Relaxed structures: Ba4Sr5Ir

One point defect at a time was put into Ba4Sr5Ir: Sr interstitial; Ir interstitial. The perfect cell has 30 atoms. Its lattice was held, and the atoms relaxed.

Ba4Sr5Ir (I4/mmm), relaxed in r2SCAN+SOC:
{"group": "I4/mmm", "cell": {"a": 13.331, "c": 6.113}, "sites": [["Ba", "8i", 0, 0.3286, 0], ["Ir", "2b", 0, 0, 0.5], ["Sr", "2a", 0, 0, 0], ["Sr", "8h", 0.1552, 0.1552, 0.5]]}

A neutral Sr interstitial in Ba4Sr5Ir (I4/mmm), 30-atom cell, relaxed in r2SCAN:
{"group": "Fmmm", "cell": {"a": 18.339, "b": 18.851, "c": 18.851}, "sites": [["Ba", "16m", 0, 0.1767, 0.3256], ["Ba", "32p", 0.1675, 0.165, 0.1624], ["Ir", "4a", 0, 0, 0], ["Ir", "8g", 0.1468, 0, 0.5], ["Sr", "8g", 0.1686, 0, 0], ["Sr", "8h", 0, 0.1537, 0], ["Sr", "8i", 0, 0, 0.1572], ["Sr", "8i", 0, 0, 0.4176], ["Sr", "16n", 0.1801, 0, 0.3425], ["Sr", "16o", 0.1538, 0.1541, 0.5]]}

A neutral Sr interstitial in Ba4Sr5Ir (I4/mmm), 30-atom cell, relaxed in PBEsol:
{"group": "Fmmm", "cell": {"a": 17.997, "b": 18.267, "c": 18.267}, "sites": [["Ba", "16m", 0, 0.1778, 0.3255], ["Ba", "32p", 0.1667, 0.1657, 0.1637], ["Ir", "4a", 0, 0, 0], ["Ir", "8g", 0.147, 0, 0.5], ["Sr", "8g", 0.1691, 0, 0], ["Sr", "8h", 0, 0.1562, 0], ["Sr", "8i", 0, 0, 0.1595], ["Sr", "8i", 0, 0, 0.4159], ["Sr", "16n", 0.1803, 0, 0.3405], ["Sr", "16o", 0.1548, 0.1566, 0.5]]}

A neutral Sr interstitial in Ba4Sr5Ir (I4/mmm), 30-atom cell, relaxed in r2SCAN+SOC:
{"group": "Fmmm", "cell": {"a": 18.339, "b": 18.853, "c": 18.853}, "sites": [["Ba", "16m", 0, 0.1766, 0.3257], ["Ba", "32p", 0.1675, 0.1649, 0.1623], ["Ir", "4a", 0, 0, 0], ["Ir", "8g", 0.147, 0, 0.5], ["Sr", "8g", 0.1688, 0, 0], ["Sr", "8h", 0, 0.1538, 0], ["Sr", "8i", 0, 0, 0.1573], ["Sr", "8i", 0, 0, 0.4175], ["Sr", "16n", 0.18, 0, 0.3424], ["Sr", "16o", 0.1538, 0.1543, 0.5]]}

A neutral Ir interstitial in Ba4Sr5Ir (I4/mmm), 30-atom cell, relaxed in r2SCAN:
{"group": "Fmm2", "cell": {"a": 18.339, "b": 18.851, "c": 18.851}, "sites": [["Ba", "8c", 0, 0.1545, 0.4998], ["Ba", "8c", 0, 0.1613, 0.8287], ["Ba", "16e", 0.1656, 0.1646, 0.0023], ["Ba", "16e", 0.1662, 0.1644, 0.3315], ["Ir", "4a", 0, 0, 0.1694], ["Ir", "4a", 0, 0, 0.4886], ["Ir", "8d", 0.169, 0, 0.67], ["Sr", "4a", 0, 0, 0.0142], ["Sr", "4a", 0, 0, 0.3294], ["Sr", "4a", 0, 0, 0.6541], ["Sr", "8c", 0, 0.155, 0.1682], ["Sr", "8d", 0.161, 0, 0.5106], ["Sr", "8d", 0.166, 0, 0.1676], ["Sr", "8d", 0.1671, 0, 0.8225], ["Sr", "16e", 0.1684, 0.1547, 0.6674]]}

A neutral Ir interstitial in Ba4Sr5Ir (I4/mmm), 30-atom cell, relaxed in PBEsol:
{"group": "Fmm2", "cell": {"a": 17.997, "b": 18.267, "c": 18.267}, "sites": [["Ba", "8c", 0, 0.1573, 0.5001], ["Ba", "8c", 0, 0.1619, 0.829], ["Ba", "16e", 0.1658, 0.1644, 0.3319], ["Ba", "16e", 0.166, 0.1651, 0.0019], ["Ir", "4a", 0, 0, 0.1673], ["Ir", "4a", 0, 0, 0.4896], ["Ir", "8d", 0.1691, 0, 0.6709], ["Sr", "4a", 0, 0, 0.0101], ["Sr", "4a", 0, 0, 0.329], ["Sr", "4a", 0, 0, 0.6564], ["Sr", "8c", 0, 0.1575, 0.1671], ["Sr", "8d", 0.162, 0, 0.5089], ["Sr", "8d", 0.1661, 0, 0.1668], ["Sr", "8d", 0.1676, 0, 0.8258], ["Sr", "16e", 0.1683, 0.1572, 0.6675]]}

A neutral Ir interstitial in Ba4Sr5Ir (I4/mmm), 30-atom cell, relaxed in r2SCAN+SOC:
{"group": "Fmm2", "cell": {"a": 18.339, "b": 18.853, "c": 18.853}, "sites": [["Ba", "8c", 0, 0.1546, 0.4999], ["Ba", "8c", 0, 0.1612, 0.8284], ["Ba", "16e", 0.1655, 0.1646, 0.0024], ["Ba", "16e", 0.1661, 0.1641, 0.3315], ["Ir", "4a", 0, 0, 0.1694], ["Ir", "4a", 0, 0, 0.4884], ["Ir", "8d", 0.169, 0, 0.6702], ["Sr", "4a", 0, 0, 0.0139], ["Sr", "4a", 0, 0, 0.3293], ["Sr", "4a", 0, 0, 0.6541], ["Sr", "8c", 0, 0.1552, 0.1681], ["Sr", "8d", 0.1612, 0, 0.5105], ["Sr", "8d", 0.166, 0, 0.1675], ["Sr", "8d", 0.1671, 0, 0.8229], ["Sr", "16e", 0.1685, 0.1549, 0.6674]]}
